Crystal record: CaCoGeSi2 (I4mm)

This crystal was modelled from CaNiGeSi2 (I4mm) by replacing Ni by Co.

The geometry is from r2SCAN (our DFT code, 500 eV cutoff) under symmetry constraints. Single-point runs followed with RPA@r2SCAN (VASP). Values from the hybrid HSE06 (our DFT code) and PBEsol (our DFT code) follow a separate relaxation.

Computing times, on virtual CPUs of a shared AMD EPYC server
Method | k-points | One run
r2SCAN (our DFT code) | 9×9×9 | 38 s on 1 CPU
PBEsol (our DFT code) | 9×9×9 | 24 s on 1 CPU
SCAN (GPAW) | 9×9×9 | not given
mBEEF (VASP) | 9×9×9 | not given
HSE06 (our DFT code) | 7×7×7 | 63 s on 2 CPUs
RPA@r2SCAN (VASP) | n/a | not given
PBEsol+DMFT (w2dynamics) | 12×12×12 | not given
One run is the wall time to compute the 5-atom cell from scratch, at fixed geometry with those k-points, plus any analysis of its bands, orbitals and charges, which differs between methods. The RPA's time for a cell covers about twenty starts of its program, on the primitive cell and several k-meshes, which count as one run. DMFT's k-points and times are for primitive cells, which can have fewer atoms, and one run covers its bands and all the iterations of its loop.

The properties listed below are for a state with no moment on Co. The RPA's numerical error is about 5 meV per atom in a crystal with a clear gap and 15 in one without, or at times three times that, so it doesn't resolve smaller differences. Its formation energies count from magnetic elements whose own energies can be 0.1 to 0.2 eV per atom off. HSE06 tends to make a metal's bands too wide and its moments too large, so a GGA is often nearer to measurement. The density of states is a broadened average over interpolated bands, and can be 20% or more from the value at the Fermi level itself.

Tetragonal, I4mm (No. 107), with a = 4.042 Å, c = 9.958 Å
Si 4b (0, 1/2, 0.247)
Ca 2a (0, 0, 0.995)
Co 2a (0, 0, 0.652)
Ge 2a (0, 0, 0.420)

Property | Method and value
Formation energy (eV/atom) | r2SCAN gives −0.414, HSE06 gives −0.315, PBEsol gives −0.539, RPA@r2SCAN gives −0.330
Volume per atom (Å³) | r2SCAN gives 16.27, HSE06 gives 16.12, PBEsol gives 16.05
Bulk modulus (GPa) | HSE06 gives 108, PBEsol gives 106
Density of states at E_F (states/eV per atom) | r2SCAN gives 0.35, HSE06 gives 0.26, PBEsol gives 0.37
Shear modulus (GPa) | HSE06 gives 40, PBEsol gives 45
Debye temperature from elasticity (K) | HSE06 gives 384, PBEsol gives 406
Highest phonon at Γ (cm⁻¹) | r2SCAN gives 394, HSE06 gives 400, PBEsol gives 406

It has no band gap in r2SCAN. It has none in HSE06 either. Dynamical mean-field theory (PBEsol+DMFT in w2dynamics; U = 7.3 eV and J = 0.88 eV on Co d) describes the paramagnet at 600 K. Such results depend on U and J. The paramagnet is a Fermi liquid. It has a mass enhancement of 1.1 and no large unscreened d moment.

At 0 K, r2SCAN finds no imaginary vibration at the zone centre.